Relaxed structures: Cd2SeTe

In Cd2SeTe, every Cd atom was replaced by Zn, Hg or Pb. Each began in the structure of Cd2SeTe, and the atoms and the lattice relaxed within its symmetry.

Cd2SeTe (P3m1), relaxed in SG4 (VASP):
{"group": "P3m1", "cell": {"a": 4.454, "c": 14.518}, "sites": [["Cd", "1a", 0, 0, 0.2656], ["Cd", "1a", 0, 0, 0.7345], ["Cd", "1c", "2/3", "1/3", 0.0007], ["Cd", "1c", "2/3", "1/3", 0.4995], ["Se", "1a", 0, 0, 0.4473], ["Se", "1c", "2/3", "1/3", 0.6819], ["Te", "1a", 0, 0, 0.9286], ["Te", "1c", "2/3", "1/3", 0.1936]]}

Cd2SeTe (P3m1), relaxed in r2SCAN+rVV10+SOC (our DFT code):
{"group": "P3m1", "cell": {"a": 4.461, "c": 14.579}, "sites": [["Cd", "1a", 0, 0, 0.2662], ["Cd", "1a", 0, 0, 0.7342], ["Cd", "1c", "2/3", "1/3", 0.0008], ["Cd", "1c", "2/3", "1/3", 0.4997], ["Se", "1a", 0, 0, 0.4474], ["Se", "1c", "2/3", "1/3", 0.6816], ["Te", "1a", 0, 0, 0.9282], ["Te", "1c", "2/3", "1/3", 0.1936]]}

Cd2SeTe (P3m1), relaxed in LDA (CP2K):
{"group": "P3m1", "cell": {"a": 4.415, "c": 14.449}, "sites": [["Cd", "1a", 0, 0, 0.2659], ["Cd", "1a", 0, 0, 0.7348], ["Cd", "1c", "2/3", "1/3", 0.0009], ["Cd", "1c", "2/3", "1/3", 0.4998], ["Se", "1a", 0, 0, 0.4469], ["Se", "1c", "2/3", "1/3", 0.6816], ["Te", "1a", 0, 0, 0.9284], ["Te", "1c", "2/3", "1/3", 0.1934]]}

Zn2SeTe (P3m1), relaxed in PBEsol (our DFT code):
{"group": "P3m1", "cell": {"a": 4.134, "c": 13.57}, "sites": [["Se", "1a", 0, 0, 0.4456], ["Se", "1c", "2/3", "1/3", 0.6809], ["Te", "1a", 0, 0, 0.9292], ["Te", "1c", "2/3", "1/3", 0.1936], ["Zn", "1a", 0, 0, 0.2659], ["Zn", "1a", 0, 0, 0.7353], ["Zn", "1c", "2/3", "1/3", 0.0011], ["Zn", "1c", "2/3", "1/3", 0.5001]]}

Zn2SeTe (P3m1), relaxed in SG4 (VASP):
{"group": "P3m1", "cell": {"a": 4.135, "c": 13.561}, "sites": [["Se", "1a", 0, 0, 0.446], ["Se", "1c", "2/3", "1/3", 0.6809], ["Te", "1a", 0, 0, 0.929], ["Te", "1c", "2/3", "1/3", 0.1936], ["Zn", "1a", 0, 0, 0.2661], ["Zn", "1a", 0, 0, 0.7349], ["Zn", "1c", "2/3", "1/3", 0.0012], ["Zn", "1c", "2/3", "1/3", 0.5]]}

Zn2SeTe (P3m1), relaxed in r2SCAN+rVV10+SOC (our DFT code):
{"group": "P3m1", "cell": {"a": 4.141, "c": 13.607}, "sites": [["Se", "1a", 0, 0, 0.4457], ["Se", "1c", "2/3", "1/3", 0.6807], ["Te", "1a", 0, 0, 0.929], ["Te", "1c", "2/3", "1/3", 0.1936], ["Zn", "1a", 0, 0, 0.2661], ["Zn", "1a", 0, 0, 0.7352], ["Zn", "1c", "2/3", "1/3", 0.0012], ["Zn", "1c", "2/3", "1/3", 0.5003]]}

Zn2SeTe (P3m1), relaxed in LDA (CP2K):
{"group": "P3m1", "cell": {"a": 4.102, "c": 13.479}, "sites": [["Se", "1a", 0, 0, 0.4457], ["Se", "1c", "2/3", "1/3", 0.6807], ["Te", "1a", 0, 0, 0.929], ["Te", "1c", "2/3", "1/3", 0.1937], ["Zn", "1a", 0, 0, 0.2661], ["Zn", "1a", 0, 0, 0.7352], ["Zn", "1c", "2/3", "1/3", 0.0013], ["Zn", "1c", "2/3", "1/3", 0.5001]]}

Hg2SeTe (P3m1), relaxed in r2SCAN (our DFT code):
{"group": "P3m1", "cell": {"a": 4.511, "c": 14.767}, "sites": [["Hg", "1a", 0, 0, 0.2645], ["Hg", "1a", 0, 0, 0.7363], ["Hg", "1c", "2/3", "1/3", 0.0016], ["Hg", "1c", "2/3", "1/3", 0.4994], ["Se", "1a", 0, 0, 0.4456], ["Se", "1c", "2/3", "1/3", 0.6817], ["Te", "1a", 0, 0, 0.9296], ["Te", "1c", "2/3", "1/3", 0.1931]]}

Hg2SeTe (P3m1), relaxed in PBEsol (our DFT code):
{"group": "P3m1", "cell": {"a": 4.471, "c": 14.628}, "sites": [["Hg", "1a", 0, 0, 0.2643], ["Hg", "1a", 0, 0, 0.7364], ["Hg", "1c", "2/3", "1/3", 0.0015], ["Hg", "1c", "2/3", "1/3", 0.4992], ["Se", "1a", 0, 0, 0.4457], ["Se", "1c", "2/3", "1/3", 0.6818], ["Te", "1a", 0, 0, 0.9298], ["Te", "1c", "2/3", "1/3", 0.1931]]}

Hg2SeTe (P3m1), relaxed in SG4 (VASP):
{"group": "P3m1", "cell": {"a": 4.478, "c": 14.633}, "sites": [["Hg", "1a", 0, 0, 0.264], ["Hg", "1a", 0, 0, 0.7365], ["Hg", "1c", "2/3", "1/3", 0.0015], ["Hg", "1c", "2/3", "1/3", 0.499], ["Se", "1a", 0, 0, 0.4457], ["Se", "1c", "2/3", "1/3", 0.682], ["Te", "1a", 0, 0, 0.9299], ["Te", "1c", "2/3", "1/3", 0.1931]]}

Hg2SeTe (P3m1), relaxed in r2SCAN+rVV10+SOC (our DFT code):
{"group": "P3m1", "cell": {"a": 4.46, "c": 14.635}, "sites": [["Hg", "1a", 0, 0, 0.2649], ["Hg", "1a", 0, 0, 0.7361], ["Hg", "1c", "2/3", "1/3", 0.0019], ["Hg", "1c", "2/3", "1/3", 0.4993], ["Se", "1a", 0, 0, 0.4458], ["Se", "1c", "2/3", "1/3", 0.6816], ["Te", "1a", 0, 0, 0.9293], ["Te", "1c", "2/3", "1/3", 0.1929]]}

Pb2SeTe (P-3m1), unstable to distortion according to a learned potential, relaxed in r2SCAN (our DFT code):
{"group": "P-3m1", "cell": {"a": 5.354, "c": 12.771}, "sites": [["Pb", "2d", "1/3", "2/3", 0.3818], ["Pb", "2d", "1/3", "2/3", 0.864], ["Se", "2d", "1/3", "2/3", 0.6222], ["Te", "2d", "1/3", "2/3", 0.1259]]}

Pb2SeTe (P-3m1), unstable to distortion according to a learned potential, relaxed in PBEsol (our DFT code):
{"group": "P-3m1", "cell": {"a": 5.293, "c": 12.622}, "sites": [["Pb", "2d", "1/3", "2/3", 0.3815], ["Pb", "2d", "1/3", "2/3", 0.8646], ["Se", "2d", "1/3", "2/3", 0.6225], ["Te", "2d", "1/3", "2/3", 0.1251]]}

Pb2SeTe (P-3m1), unstable to distortion according to a learned potential, relaxed in SG4 (VASP):
{"group": "P-3m1", "cell": {"a": 5.295, "c": 12.594}, "sites": [["Pb", "2d", "1/3", "2/3", 0.3813], ["Pb", "2d", "1/3", "2/3", 0.8645], ["Se", "2d", "1/3", "2/3", 0.6225], ["Te", "2d", "1/3", "2/3", 0.1247]]}

Pb2SeTe (P-3m1), unstable to distortion according to a learned potential, relaxed in r2SCAN+rVV10+SOC (our DFT code):
{"group": "P-3m1", "cell": {"a": 5.307, "c": 12.698}, "sites": [["Pb", "2d", "1/3", "2/3", 0.3816], ["Pb", "2d", "1/3", "2/3", 0.863], ["Se", "2d", "1/3", "2/3", 0.6221], ["Te", "2d", "1/3", "2/3", 0.1256]]}

Hg2SeTe (P3m1), held on the lattice of Cd2SeTe, relaxed in r2SCAN (our DFT code):
{"group": "P3m1", "cell": {"a": 4.49, "c": 14.657}, "sites": [["Hg", "1a", 0, 0, 0.2645], ["Hg", "1a", 0, 0, 0.7359], ["Hg", "1c", "2/3", "1/3", 0.0015], ["Hg", "1c", "2/3", "1/3", 0.4991], ["Se", "1a", 0, 0, 0.4461], ["Se", "1c", "2/3", "1/3", 0.6819], ["Te", "1a", 0, 0, 0.9295], ["Te", "1c", "2/3", "1/3", 0.1932]]}

Hg2SeTe (P3m1), held on the lattice of Cd2SeTe, relaxed in PBEsol (our DFT code):
{"group": "P3m1", "cell": {"a": 4.446, "c": 14.52}, "sites": [["Hg", "1a", 0, 0, 0.2645], ["Hg", "1a", 0, 0, 0.736], ["Hg", "1c", "2/3", "1/3", 0.0015], ["Hg", "1c", "2/3", "1/3", 0.4989], ["Se", "1a", 0, 0, 0.4461], ["Se", "1c", "2/3", "1/3", 0.682], ["Te", "1a", 0, 0, 0.9296], ["Te", "1c", "2/3", "1/3", 0.1931]]}

Hg2SeTe (P3m1), held on the lattice of Cd2SeTe, relaxed in SG4 (VASP):
{"group": "P3m1", "cell": {"a": 4.454, "c": 14.517}, "sites": [["Hg", "1a", 0, 0, 0.2642], ["Hg", "1a", 0, 0, 0.736], ["Hg", "1c", "2/3", "1/3", 0.0014], ["Hg", "1c", "2/3", "1/3", 0.4988], ["Se", "1a", 0, 0, 0.4462], ["Se", "1c", "2/3", "1/3", 0.6822], ["Te", "1a", 0, 0, 0.9297], ["Te", "1c", "2/3", "1/3", 0.1932]]}

Hg2SeTe (P3m1), held on the lattice of Cd2SeTe, relaxed in r2SCAN+rVV10+SOC (our DFT code):
{"group": "P3m1", "cell": {"a": 4.461, "c": 14.578}, "sites": [["Hg", "1a", 0, 0, 0.2647], ["Hg", "1a", 0, 0, 0.7358], ["Hg", "1c", "2/3", "1/3", 0.0016], ["Hg", "1c", "2/3", "1/3", 0.499], ["Se", "1a", 0, 0, 0.4461], ["Se", "1c", "2/3", "1/3", 0.6818], ["Te", "1a", 0, 0, 0.9294], ["Te", "1c", "2/3", "1/3", 0.1932]]}
